Relaxed structures: Ta2RuCo5

In Ta2RuCo5, a fraction x of the Co atoms was replaced by Ni. Every composition used one cell of 8 atoms with 5 of these sites, and the atoms and the lattice relaxed.

Ta2RuCo5 (Cmmm), relaxed in PBEsol (our DFT code):
{"group": "Cmmm", "cell": {"a": 7.274, "b": 7.292, "c": 3.64}, "sites": [["Co", "2d", 0, 0, 0.5], ["Co", "4f", 0.25, 0.25, 0.5], ["Co", "4g", 0.2483, 0, 0], ["Ru", "2c", 0, 0.5, 0.5], ["Ta", "4i", 0, 0.243, 0]]}

Ta2RuCo5 (Cmmm), relaxed in N12 (VASP):
{"group": "Cmmm", "cell": {"a": 7.291, "b": 7.297, "c": 3.639}, "sites": [["Co", "2d", 0, 0, 0.5], ["Co", "4f", 0.25, 0.25, 0.5], ["Co", "4i", 0, 0.2479, 0], ["Ru", "2c", 0, 0.5, 0.5], ["Ta", "4g", 0.2428, 0, 0]]}

Ta2RuCo5 (Cmmm), relaxed in r2SCAN+rVV10 (our DFT code):
{"group": "Cmmm", "cell": {"a": 7.285, "b": 7.301, "c": 3.636}, "sites": [["Co", "2d", 0, 0, 0.5], ["Co", "4f", 0.25, 0.25, 0.5], ["Co", "4i", 0, 0.2467, 0], ["Ru", "2c", 0, 0.5, 0.5], ["Ta", "4g", 0.244, 0, 0]]}

Ta2RuCo5 (Cmmm), relaxed in HSE06 (our DFT code):
{"group": "Cmmm", "cell": {"a": 7.278, "b": 7.321, "c": 3.626}, "sites": [["Co", "2d", 0, 0, 0.5], ["Co", "4f", 0.25, 0.25, 0.5], ["Co", "4i", 0, 0.2443, 0], ["Ru", "2c", 0, 0.5, 0.5], ["Ta", "4g", 0.2461, 0, 0]]}

Ta2RuCo3Ni2 (Cmmm), spin-polarized, relaxed in PBEsol (our DFT code):
{"group": "Cmmm", "cell": {"a": 7.206, "b": 7.385, "c": 3.667}, "sites": [["Co", "2d", 0, 0, 0.5], ["Co", "4i", 0, 0.2475, 0], ["Ni", "4f", 0.25, 0.25, 0.5], ["Ru", "2c", 0, 0.5, 0.5], ["Ta", "4g", 0.2434, 0, 0]]}

Ta2RuCo3Ni2 (Cmmm), spin-polarized, relaxed in r2SCAN+rVV10 (our DFT code):
{"group": "Cmmm", "cell": {"a": 7.322, "b": 7.387, "c": 3.65}, "sites": [["Co", "2d", 0, 0, 0.5], ["Co", "4i", 0, 0.2428, 0], ["Ni", "4f", 0.25, 0.25, 0.5], ["Ru", "2c", 0, 0.5, 0.5], ["Ta", "4g", 0.2477, 0, 0]]}

Ta2RuCo2Ni3 (Amm2), spin-polarized, relaxed in PBEsol (our DFT code):
{"group": "Amm2", "cell": {"a": 3.643, "b": 7.205, "c": 7.45}, "sites": [["Co", "2a", 0, 0, 0.7531], ["Co", "2b", 0.5, 0, 0.0001], ["Ni", "2a", 0, 0, 0.2471], ["Ni", "4e", 0.5, 0.25, 0.7504], ["Ru", "2b", 0.5, 0, 0.5005], ["Ta", "4d", 0, 0.2431, 0.9992]]}

Ta2RuCo2Ni3 (Amm2), spin-polarized, relaxed in N12 (VASP) (doubtful):
{"group": "Amm2", "cell": {"a": 3.656, "b": 7.183, "c": 7.453}, "sites": [["Co", "2a", 0, 0, 0.7526], ["Co", "2b", 0.5, 0, 0.0006], ["Ni", "2a", 0, 0, 0.2477], ["Ni", "4e", 0.5, 0.2497, 0.7505], ["Ru", "2b", 0.5, 0, 0.5005], ["Ta", "4d", 0, 0.2421, 0.9988]]}

Ta2RuCo2Ni3 (Amm2), spin-polarized, relaxed in r2SCAN+rVV10 (our DFT code):
{"group": "Amm2", "cell": {"a": 3.621, "b": 7.288, "c": 7.478}, "sites": [["Co", "2a", 0, 0, 0.7561], ["Co", "2b", 0.5, 0, 0.9984], ["Ni", "2a", 0, 0, 0.2443], ["Ni", "4e", 0.5, 0.2467, 0.2498], ["Ru", "2b", 0.5, 0, 0.5014], ["Ta", "4d", 0, 0.2462, 0.0001]]}

Ta2RuCo2Ni3 (Amm2), spin-polarized, relaxed in HSE06 (our DFT code):
{"group": "Amm2", "cell": {"a": 3.587, "b": 7.602, "c": 7.468}, "sites": [["Co", "2a", 0, 0, 0.7622], ["Co", "2b", 0.5, 0, 0.9977], ["Ni", "2a", 0, 0, 0.2378], ["Ni", "4e", 0.5, 0.2409, 0.2495], ["Ru", "2b", 0.5, 0, 0.5012], ["Ta", "4d", 0, 0.2429, 0.501]]}

Ta2RuCoNi4 (Cmmm), relaxed in PBEsol (our DFT code):
{"group": "Cmmm", "cell": {"a": 7.247, "b": 7.503, "c": 3.605}, "sites": [["Co", "2d", 0, 0, 0.5], ["Ni", "4f", 0.25, 0.25, 0.5], ["Ni", "4i", 0, 0.2461, 0], ["Ru", "2c", 0, 0.5, 0.5], ["Ta", "4g", 0.2435, 0, 0]]}

Ta2RuCoNi4 (Cmmm), relaxed in r2SCAN+rVV10 (our DFT code):
{"group": "Cmmm", "cell": {"a": 7.248, "b": 7.508, "c": 3.605}, "sites": [["Co", "2d", 0, 0, 0.5], ["Ni", "4f", 0.25, 0.25, 0.5], ["Ni", "4i", 0, 0.2455, 0], ["Ru", "2c", 0, 0.5, 0.5], ["Ta", "4g", 0.2436, 0, 0]]}

Ta2RuNi5 (Cmmm), relaxed in PBEsol (our DFT code):
{"group": "Cmmm", "cell": {"a": 7.288, "b": 7.467, "c": 3.625}, "sites": [["Ni", "2d", 0, 0, 0.5], ["Ni", "4f", 0.25, 0.25, 0.5], ["Ni", "4i", 0, 0.2426, 0], ["Ru", "2c", 0, 0.5, 0.5], ["Ta", "4g", 0.2498, 0, 0]]}

Ta2RuNi5 (Cmmm), relaxed in N12 (VASP):
{"group": "Cmmm", "cell": {"a": 7.282, "b": 7.49, "c": 3.625}, "sites": [["Ni", "2d", 0, 0, 0.5], ["Ni", "4f", 0.25, 0.25, 0.5], ["Ni", "4i", 0, 0.241, 0], ["Ru", "2c", 0, 0.5, 0.5], ["Ta", "4g", 0.249, 0.5, 0]]}

Ta2RuNi5 (Cmmm), relaxed in r2SCAN+rVV10 (our DFT code):
{"group": "Cmmm", "cell": {"a": 7.289, "b": 7.474, "c": 3.623}, "sites": [["Ni", "2d", 0, 0, 0.5], ["Ni", "4f", 0.25, 0.25, 0.5], ["Ni", "4i", 0, 0.242, 0], ["Ru", "2c", 0, 0.5, 0.5], ["Ta", "4g", 0.2497, 0, 0]]}

Ta2RuNi5 (Cmmm), relaxed in HSE06 (our DFT code):
{"group": "Cmmm", "cell": {"a": 7.277, "b": 7.518, "c": 3.62}, "sites": [["Ni", "2d", 0, 0, 0.5], ["Ni", "4f", 0.25, 0.25, 0.5], ["Ni", "4i", 0, 0.2407, 0], ["Ru", "2c", 0, 0.5, 0.5], ["Ta", "4g", 0.2484, 0.5, 0]]}
